Trigonal AgBiNCl from first principles

AgBiNCl was modelled from CuBiNCl (R3m; itself made from PbS by substitution) by replacing Cu by Ag.

rev-vdW-DF2: plane-wave DFT (Quantum ESPRESSO), gave the structure
HSE06: hybrid DFT (VASP), at the rev-vdW-DF2 geometry
r2SCAN+rVV10: meta-GGA DFT (VASP), at the rev-vdW-DF2 geometry

Computing times, on virtual CPUs of a shared server
Method | k-points | One run
rev-vdW-DF2 (Quantum ESPRESSO) | 8×8×8 | 2.5 min on 6 CPUs
r2SCAN+rVV10 (VASP) | 8×8×8 | not given
HSE06 (VASP) | 5×5×5 | not given
One run is the wall time to compute the 4-atom cell from scratch, at fixed geometry with those k-points, plus any analysis of its bands, orbitals and charges, which differs between methods.

A machine-learned potential finds that this structure, once disturbed, distorts and gains at least 84 meV per atom. The HSE06 k-mesh misses a band edge, which was reached by a step of 0.18 eV along the rev-vdW-DF2 bands. Spin-orbit coupling is left out of the properties listed below, though the crystal holds Bi.

The crystal is trigonal, R3m (No. 160, hexagonal axes), with a = 3.637 Å, c = 20.542 Å. Its sites are N 3a (0, 0, 0.2574); Cl 3a (0, 0, 0.7588); Ag 3a (0, 0, 0.5092); Bi 3a (0, 0, 0.9745). Ag has 3 Cl at 2.71 and 3 N at 2.69 Å; Bi has 3 N at 2.34 Å.

In rev-vdW-DF2 it is unstable against its elements.

Band gap (eV): rev-vdW-DF2 gives 0.73, HSE06 gives 1.38, r2SCAN+rVV10 gives 0.98
Formation energy (eV/atom): rev-vdW-DF2 gives 0.082
Volume per atom (Å³): rev-vdW-DF2 gives 19.61

In rev-vdW-DF2 the gap is indirect. Local-orbital LDA in the program SIESTA disagrees on the formation energy, giving −0.052 eV/atom.